Relaxed structures: MoCo3Al2

The amount of In in MoCo3Al2 was varied, by putting it in place of one Al atom in cells of 24 and 12 atoms. In each cell the atoms and the lattice relaxed.

MoCo3Al2 (P4/mmm), relaxed in LDA (VASP):
{"group": "P4/mmm", "cell": {"a": 2.711, "c": 9.278}, "sites": [["Al", "2g", 0, 0, 0.3437], ["Co", "1d", 0.5, 0.5, 0.5], ["Co", "2h", 0.5, 0.5, 0.1854], ["Mo", "1a", 0, 0, 0]]}

MoCo3Al2 (P4/mmm), relaxed in r2SCAN+rVV10 (our DFT code):
{"group": "P4/mmm", "cell": {"a": 2.73, "c": 9.354}, "sites": [["Al", "2g", 0, 0, 0.3444], ["Co", "1d", 0.5, 0.5, 0.5], ["Co", "2h", 0.5, 0.5, 0.1875], ["Mo", "1a", 0, 0, 0]]}

MoCo3Al2 (P4/mmm), relaxed in HSE12s (our DFT code):
{"group": "P4/mmm", "cell": {"a": 2.709, "c": 9.294}, "sites": [["Al", "2g", 0, 0, 0.3448], ["Co", "1d", 0.5, 0.5, 0.5], ["Co", "2h", 0.5, 0.5, 0.1928], ["Mo", "1a", 0, 0, 0]]}

MoCo3Al2 (P4/mmm), relaxed in HSE06 (our DFT code):
{"group": "P4/mmm", "cell": {"a": 2.719, "c": 9.332}, "sites": [["Al", "2g", 0, 0, 0.3447], ["Co", "1d", 0.5, 0.5, 0.5], ["Co", "2h", 0.5, 0.5, 0.1901], ["Mo", "1a", 0, 0, 0]]}

In substituting for Al in MoCo3Al2 (P4/mmm), 12.5% In, relaxed in r2SCAN (our DFT code):
{"group": "I4mm", "cell": {"a": 5.514, "c": 18.947}, "sites": [["Al", "2a", 0, 0, 0.3295], ["Al", "2a", 0, 0, 0.6734], ["Al", "2a", 0, 0, 0.83], ["Al", "4b", 0, 0.5, 0.1724], ["Al", "4b", 0, 0.5, 0.3291], ["Co", "8c", 0.2415, 0.2415, 0.5903], ["Co", "8c", 0.2455, 0.2455, 0.7532], ["Co", "8c", 0.2496, 0.2496, 0.9065], ["In", "2a", 0, 0, 0.1702], ["Mo", "2a", 0, 0, 0.498], ["Mo", "2a", 0, 0, 0.9987], ["Mo", "4b", 0, 0.5, 0.4986]]}

In substituting for Al in MoCo3Al2 (P4/mmm), 12.5% In, relaxed in PBEsol (our DFT code):
{"group": "I4mm", "cell": {"a": 5.496, "c": 18.952}, "sites": [["Al", "2a", 0, 0, 0.3298], ["Al", "2a", 0, 0, 0.673], ["Al", "2a", 0, 0, 0.8305], ["Al", "4b", 0, 0.5, 0.172], ["Al", "4b", 0, 0.5, 0.3296], ["Co", "8c", 0.2418, 0.2418, 0.5892], ["Co", "8c", 0.2456, 0.2456, 0.7533], ["Co", "8c", 0.2497, 0.2497, 0.9075], ["In", "2a", 0, 0, 0.1699], ["Mo", "2a", 0, 0, 0.4978], ["Mo", "2a", 0, 0, 0.9989], ["Mo", "4b", 0, 0.5, 0.4985]]}

In substituting for Al in MoCo3Al2 (P4/mmm), 12.5% In, relaxed in r2SCAN+rVV10 (our DFT code):
{"group": "I4mm", "cell": {"a": 5.5, "c": 18.906}, "sites": [["Al", "2a", 0, 0, 0.3294], ["Al", "2a", 0, 0, 0.6734], ["Al", "2a", 0, 0, 0.83], ["Al", "4b", 0, 0.5, 0.1723], ["Al", "4b", 0, 0.5, 0.3291], ["Co", "8c", 0.2416, 0.2416, 0.5903], ["Co", "8c", 0.2456, 0.2456, 0.7532], ["Co", "8c", 0.2497, 0.2497, 0.9065], ["In", "2a", 0, 0, 0.1702], ["Mo", "2a", 0, 0, 0.498], ["Mo", "2a", 0, 0, 0.9988], ["Mo", "4b", 0, 0.5, 0.4986]]}

In substituting for Al in MoCo3Al2 (P4/mmm), 12.5% In, relaxed in HSE06 (our DFT code):
{"group": "I4mm", "cell": {"a": 5.478, "c": 18.877}, "sites": [["Al", "2a", 0, 0, 0.3292], ["Al", "2a", 0, 0, 0.6735], ["Al", "2a", 0, 0, 0.8297], ["Al", "4b", 0, 0.5, 0.1724], ["Al", "4b", 0, 0.5, 0.3288], ["Co", "8c", 0.2414, 0.2414, 0.5917], ["Co", "8c", 0.2452, 0.2452, 0.7532], ["Co", "8c", 0.2496, 0.2496, 0.9052], ["In", "2a", 0, 0, 0.1706], ["Mo", "2a", 0, 0, 0.4984], ["Mo", "2a", 0, 0, 0.9985], ["Mo", "4b", 0, 0.5, 0.4986]]}

In substituting for Al in MoCo3Al2 (P4/mmm), 25% In, relaxed in r2SCAN (our DFT code):
12
Lattice="-2.7633 2.7633 0 -2.7633 -2.7633 0 2.7633 0 9.6623" pbc="T T T"
Co -1.382 -1.382 1.658
Co -1.382 1.382 1.658
Al -2.763 0 3.339
In 0 0 3.314
Co -1.382 -1.382 4.971
Co -1.382 1.382 4.971
Al -2.763 0 6.393
Al 0 0 6.406
Co -1.382 -1.382 7.862
Co -1.382 1.382 7.862
Mo -2.763 0 9.598
Mo 0 0 9.604

In substituting for Al in MoCo3Al2 (P4/mmm), 25% In, relaxed in PBEsol (our DFT code):
12
Lattice="-2.7494 2.7494 0 -2.7494 -2.7494 0 2.7494 0 9.6949" pbc="T T T"
Co -1.375 -1.375 1.639
Co -1.375 1.375 1.639
Al -2.749 0 3.343
In 0 0 3.317
Co -1.375 -1.375 4.989
Co -1.375 1.375 4.989
Al -2.749 0 6.425
Al 0 0 6.437
Co -1.375 -1.375 7.911
Co -1.375 1.375 7.911
Mo -2.749 0 9.629
Mo 0 0 9.636

In substituting for Al in MoCo3Al2 (P4/mmm), 25% In, relaxed in LDA (VASP):
12
Lattice="-2.7293 2.7293 0 -2.7293 -2.7293 0 2.7293 0 9.5993" pbc="T T T"
Co -1.365 -1.365 1.628
Co -1.365 1.365 1.628
Al -2.729 0 3.308
In 0 0 3.285
Co -1.365 -1.365 4.939
Co -1.365 1.365 4.939
Al -2.729 0 6.361
Al 0 0 6.374
Co -1.365 -1.365 7.829
Co -1.365 1.365 7.829
Mo -2.729 0 9.534
Mo 0 0 9.542

In substituting for Al in MoCo3Al2 (P4/mmm), 25% In, relaxed in r2SCAN+rVV10 (our DFT code):
12
Lattice="-2.7566 2.7566 0 -2.7566 -2.7566 0 2.7566 0 9.6358" pbc="T T T"
Co -1.378 -1.378 1.656
Co -1.378 1.378 1.656
Al -2.757 0 3.329
In 0 0 3.305
Co -1.378 -1.378 4.955
Co -1.378 1.378 4.955
Al -2.757 0 6.375
Al 0 0 6.388
Co -1.378 -1.378 7.84
Co -1.378 1.378 7.84
Mo -2.757 0 9.573
Mo 0 0 9.578

In substituting for Al in MoCo3Al2 (P4/mmm), 25% In, relaxed in HSE12s (our DFT code):
12
Lattice="-2.7469 2.7469 0 -2.7469 -2.7469 0 2.7469 0 9.5405" pbc="T T T"
Co -1.373 -1.373 1.672
Co -1.373 1.373 1.672
Al -2.747 0 3.29
In 0 0 3.284
Co -1.373 -1.373 4.917
Co -1.373 1.373 4.917
Al -2.747 0 6.302
Al 0 0 6.319
Co -1.373 -1.373 7.725
Co -1.373 1.373 7.725
Mo -2.747 0 9.476
Mo 0 0 9.483

In substituting for Al in MoCo3Al2 (P4/mmm), 25% In, relaxed in HSE06 (our DFT code):
12
Lattice="-2.7512 2.7512 0 -2.7512 -2.7512 0 2.7512 0 9.5906" pbc="T T T"
Co -1.376 -1.376 1.672
Co -1.376 1.376 1.672
Al -2.751 0 3.311
In 0 0 3.297
Co -1.376 -1.376 4.934
Co -1.376 1.376 4.934
Al -2.751 0 6.338
Al 0 0 6.353
Co -1.376 -1.376 7.781
Co -1.376 1.376 7.781
Mo -2.751 0 9.529
Mo 0 0 9.534
